Relaxed structures: Ag3Cu4

One point defect at a time was put into Ag3Cu4: Cu vacancy (next to 5 Ag and 7 Cu); Ag-on-Cu antisite (next to 6 Ag and 5 Cu); Ag vacancy (next to 5 Ag and 7 Cu). The perfect cell has 35 atoms. Its lattice was held, and the atoms relaxed.

Ag3Cu4 (P1), relaxed in r2SCAN:
35
Lattice="3.5385 1.3891 6.571 1.8511 5.5566 -6.535 -5.3896 6.9457 -0.0359" pbc="T T T"
Cu 1.85 5.557 -6.533
Ag 0.397 6.945 -4.647
Ag 2.836 5.556 -3.908
Ag -2.553 9.724 -3.943
Cu -0.752 5.557 -2.56
Cu -0.752 8.336 -2.56
Cu -0.752 11.114 -2.56
Ag 1.404 4.168 -1.885
Ag 1.404 6.947 -1.885
Ag -3.986 8.336 -1.921
Ag 1.404 9.725 -1.885
Cu -1.897 4.168 -0.87
Cu -1.897 6.946 -0.87
Cu -1.897 9.724 -0.87
Cu 3.493 5.557 -0.834
Cu 3.493 8.335 -0.834
Cu -0.001 2.778 0.002
Cu -0.001 5.557 0.002
Cu -0.001 8.335 0.002
Cu -0.001 11.113 0.002
Cu 2.032 4.167 0.644
Cu -3.358 5.556 0.608
Cu 2.032 6.945 0.644
Cu -3.358 8.334 0.608
Cu 2.032 9.723 0.644
Ag -1.454 4.167 1.888
Ag 3.935 5.556 1.924
Ag -1.454 6.945 1.888
Ag -1.454 9.723 1.888
Ag 0.985 2.778 2.627
Ag 0.985 5.556 2.627
Ag 0.985 8.335 2.627
Cu 2.786 4.168 4.011
Cu -2.603 8.336 3.975
Ag -0.447 6.947 4.65

Ag3Cu4 (P1), relaxed in PBEsol:
35
Lattice="3.5131 1.3803 6.4729 1.859 5.521 -6.4489 -5.372 6.9013 -0.024" pbc="T T T"
Cu 1.858 5.521 -6.445
Ag 0.417 6.901 -4.589
Ag -2.548 9.662 -3.87
Ag 2.824 5.521 -3.846
Cu -0.735 5.522 -2.545
Cu -0.735 8.282 -2.545
Cu -0.735 11.043 -2.545
Ag 1.396 4.142 -1.857
Ag 1.396 6.902 -1.857
Ag -3.976 8.282 -1.881
Ag 1.396 9.663 -1.857
Cu -1.897 4.141 -0.867
Cu -1.897 6.901 -0.867
Cu -1.897 9.662 -0.867
Cu 3.475 5.521 -0.843
Cu 3.475 8.282 -0.843
Cu -0.001 2.761 0.004
Cu -0.001 5.521 0.004
Cu -0.001 8.282 0.004
Cu -0.001 11.042 0.004
Cu -3.343 5.52 0.626
Cu -3.343 8.281 0.626
Cu 2.029 4.14 0.65
Cu 2.029 6.901 0.65
Cu 2.029 9.661 0.65
Ag -1.442 4.14 1.86
Ag 3.93 5.52 1.884
Ag -1.442 6.901 1.86
Ag -1.442 9.661 1.86
Ag 0.965 2.76 2.603
Ag 0.965 5.521 2.603
Ag 0.965 8.281 2.603
Cu 2.778 4.141 3.928
Cu -2.594 8.282 3.904
Ag -0.463 6.902 4.592

A neutral Cu vacancy (next to 5 Ag and 7 Cu) in Ag3Cu4 (P1), 35-atom cell, relaxed in r2SCAN:
34
Lattice="3.5385 1.3891 6.571 1.8511 5.5566 -6.535 -5.3896 6.9457 -0.0359" pbc="T T T"
Ag 0.451 6.943 -4.672
Ag -2.559 12.486 -3.972
Ag -2.552 9.691 -3.937
Cu -0.702 5.58 -2.57
Cu -0.716 8.3 -2.547
Cu -0.785 11.081 -2.541
Ag 1.447 4.173 -1.893
Ag 1.492 6.949 -1.88
Ag -4.091 8.322 -1.875
Ag 1.432 9.724 -1.886
Cu -1.929 4.221 -0.888
Cu -1.952 6.931 -0.89
Cu -1.929 9.661 -0.875
Cu 3.614 5.611 -0.789
Cu 3.597 8.313 -0.802
Cu 0.001 2.907 -0.004
Cu 0.004 5.593 -0.013
Cu -0.001 8.291 -0.002
Cu -0.008 10.989 0.01
Cu 2.073 4.226 0.629
Cu -3.406 5.53 0.606
Cu -3.403 8.33 0.603
Cu 2.058 9.674 0.647
Cu 2.059 6.962 0.661
Ag -1.474 4.169 1.897
Ag 3.979 5.559 1.91
Ag -1.489 6.936 1.871
Ag -1.469 9.72 1.889
Ag 0.978 2.809 2.584
Ag 0.973 5.584 2.634
Ag 0.955 8.328 2.674
Cu -2.656 8.346 3.898
Cu 2.767 4.204 4.018
Ag -0.567 6.96 4.699

A neutral Cu vacancy (next to 5 Ag and 7 Cu) in Ag3Cu4 (P1), 35-atom cell, relaxed in PBEsol:
34
Lattice="3.5131 1.3803 6.4729 1.859 5.521 -6.4489 -5.372 6.9013 -0.024" pbc="T T T"
Ag 0.48 6.897 -4.62
Ag 2.823 5.506 -3.865
Ag -2.548 9.628 -3.862
Cu -0.689 5.542 -2.562
Cu -0.701 8.245 -2.538
Cu -0.764 11.009 -2.527
Ag 1.438 4.148 -1.863
Ag 1.476 6.905 -1.85
Ag 1.421 9.66 -1.855
Ag -4.076 8.27 -1.838
Cu -1.928 4.192 -0.883
Cu -1.948 6.887 -0.887
Cu -1.928 9.6 -0.87
Cu 3.588 5.572 -0.802
Cu 3.574 8.264 -0.818
Cu 0.003 2.88 -0.003
Cu 0.003 5.555 -0.01
Cu -0.001 8.24 0.001
Cu -0.006 10.926 0.012
Cu 2.066 4.198 0.64
Cu -3.393 5.5 0.625
Cu -3.393 8.272 0.621
Cu 2.056 6.918 0.671
Cu 2.052 9.612 0.657
Ag -1.477 6.891 1.844
Ag -1.462 4.142 1.867
Ag 3.98 5.525 1.865
Ag -1.46 9.657 1.859
Ag 0.962 2.791 2.568
Ag 0.948 5.548 2.611
Ag 0.931 8.275 2.648
Cu -2.64 8.291 3.833
Cu 2.765 4.182 3.929
Ag -0.576 6.915 4.639

A neutral Ag-on-Cu antisite (next to 6 Ag and 5 Cu) in Ag3Cu4 (P1), 35-atom cell, relaxed in r2SCAN:
35
Lattice="3.5385 1.3891 6.571 1.8511 5.5566 -6.535 -5.3896 6.9457 -0.0359" pbc="T T T"
Cu 1.845 5.564 -6.51
Ag 0.351 6.945 -4.64
Ag 2.757 5.533 -3.958
Ag -2.55 9.733 -3.937
Cu -0.754 8.339 -2.557
Cu -0.749 11.117 -2.57
Cu -0.758 5.551 -2.55
Ag 1.398 4.167 -1.886
Ag 1.412 6.943 -1.888
Ag -3.911 8.355 -1.899
Ag 1.396 9.726 -1.889
Cu -1.886 4.148 -0.854
Cu -1.868 6.947 -0.858
Cu -1.872 9.743 -0.864
Cu 3.456 5.501 -0.774
Cu 3.448 8.391 -0.769
Cu 0.005 2.751 -0.012
Cu 0.014 5.53 -0.008
Cu 0.019 8.338 -0.017
Cu 0.019 11.157 -0.013
Cu -3.344 5.569 0.615
Cu 2.011 6.938 0.646
Cu -3.333 8.333 0.632
Cu 2.016 4.129 0.655
Cu 1.996 9.756 0.656
Ag -1.399 6.928 1.84
Ag -1.398 9.744 1.837
Ag -1.472 4.168 1.885
Ag 3.902 5.551 1.933
Ag 0.899 2.794 2.579
Ag 0.992 5.549 2.625
Ag 0.991 8.336 2.629
Ag -2.615 8.339 3.946
Cu 2.783 4.166 4.01
Ag -0.372 6.931 4.661

A neutral Ag-on-Cu antisite (next to 6 Ag and 5 Cu) in Ag3Cu4 (P1), 35-atom cell, relaxed in PBEsol:
35
Lattice="3.5131 1.3803 6.4729 1.859 5.521 -6.4489 -5.372 6.9013 -0.024" pbc="T T T"
Cu 1.854 5.529 -6.427
Ag 0.369 6.9 -4.584
Ag 2.743 5.499 -3.893
Ag -2.542 9.672 -3.864
Cu -0.732 11.054 -2.558
Cu -0.74 5.516 -2.534
Cu -0.736 8.287 -2.541
Ag 1.388 4.137 -1.857
Ag 1.403 6.898 -1.86
Ag -3.903 8.299 -1.859
Ag 1.386 9.667 -1.862
Cu -1.886 4.121 -0.854
Cu -1.867 6.903 -0.855
Cu -1.871 9.682 -0.862
Cu 3.437 5.468 -0.787
Cu 3.428 8.333 -0.783
Cu 0.002 2.732 -0.009
Cu 0.015 5.493 -0.006
Cu 0.021 8.286 -0.015
Cu 0.019 11.088 -0.01
Cu -3.328 5.537 0.634
Cu 2.015 4.1 0.661
Cu 2.006 6.892 0.651
Cu -3.317 8.28 0.654
Cu 1.996 9.693 0.659
Ag -1.382 6.884 1.815
Ag -1.382 9.681 1.813
Ag -1.459 4.142 1.856
Ag 3.896 5.515 1.892
Ag 0.879 2.775 2.559
Ag 0.976 5.512 2.602
Ag 0.975 8.283 2.605
Cu 2.775 4.13 3.925
Ag -2.608 8.285 3.88
Ag -0.391 6.889 4.602

A neutral Ag vacancy (next to 5 Ag and 7 Cu) in Ag3Cu4 (P1), 35-atom cell, relaxed in r2SCAN:
34
Lattice="3.5385 1.3891 6.571 1.8511 5.5566 -6.535 -5.3896 6.9457 -0.0359" pbc="T T T"
Ag 0.398 6.94 -4.654
Ag -2.552 9.728 -3.918
Ag 2.808 5.58 -3.838
Cu -0.733 11.1 -2.559
Cu -0.706 5.629 -2.53
Cu -0.708 8.265 -2.539
Ag 1.389 4.254 -1.868
Ag -3.984 8.35 -1.912
Ag 1.403 9.638 -1.878
Cu -1.896 4.182 -0.876
Cu 3.49 5.571 -0.867
Cu -1.926 6.951 -0.854
Cu 3.484 8.309 -0.876
Cu -1.9 9.713 -0.88
Cu -0.008 2.788 0.001
Cu -0.006 5.591 -0.015
Cu 5.381 6.946 0.034
Cu 0.001 8.304 -0.028
Cu 0 11.096 -0.007
Cu 2.005 6.939 0.536
Cu 2.026 4.17 0.638
Cu -3.38 5.562 0.633
Cu -3.387 8.338 0.641
Cu 2.034 9.718 0.633
Ag -1.457 4.156 1.901
Ag 3.925 5.57 1.916
Ag -1.448 6.944 1.886
Ag -1.45 9.731 1.882
Ag 1.003 5.558 2.627
Ag 1.001 8.328 2.609
Ag 0.969 2.764 2.679
Cu 2.799 4.185 4.015
Cu -2.567 8.332 3.961
Ag -0.437 6.927 4.653

A neutral Ag vacancy (next to 5 Ag and 7 Cu) in Ag3Cu4 (P1), 35-atom cell, relaxed in PBEsol:
34
Lattice="3.5131 1.3803 6.4729 1.859 5.521 -6.4489 -5.372 6.9013 -0.024" pbc="T T T"
Ag 0.413 6.895 -4.602
Ag 2.786 5.544 -3.775
Ag -2.545 9.666 -3.844
Cu -0.679 5.594 -2.513
Cu -0.684 8.215 -2.524
Cu -0.72 11.036 -2.547
Ag -3.973 8.291 -1.871
Ag 1.381 4.209 -1.838
Ag 1.393 9.595 -1.85
Cu -1.894 4.156 -0.875
Cu 3.463 5.538 -0.878
Cu -1.922 6.907 -0.852
Cu 3.456 8.251 -0.889
Cu -1.897 9.65 -0.877
Cu -0.011 2.763 0.003
Cu -0.001 5.553 -0.013
Cu 5.361 6.901 0.023
Cu 0.007 8.251 -0.028
Cu -0.002 11.033 -0.004
Cu 2.002 6.895 0.549
Cu 2.022 4.137 0.649
Cu 2.03 9.66 0.639
Cu -3.365 5.531 0.652
Cu -3.37 8.283 0.662
Ag -1.443 4.132 1.87
Ag 3.916 5.532 1.878
Ag -1.43 6.9 1.856
Ag -1.432 9.666 1.853
Ag 0.988 5.524 2.607
Ag 0.985 8.275 2.589
Ag 0.94 2.745 2.657
Cu 2.79 4.149 3.93
Cu -2.562 8.277 3.886
Ag -0.454 6.888 4.596
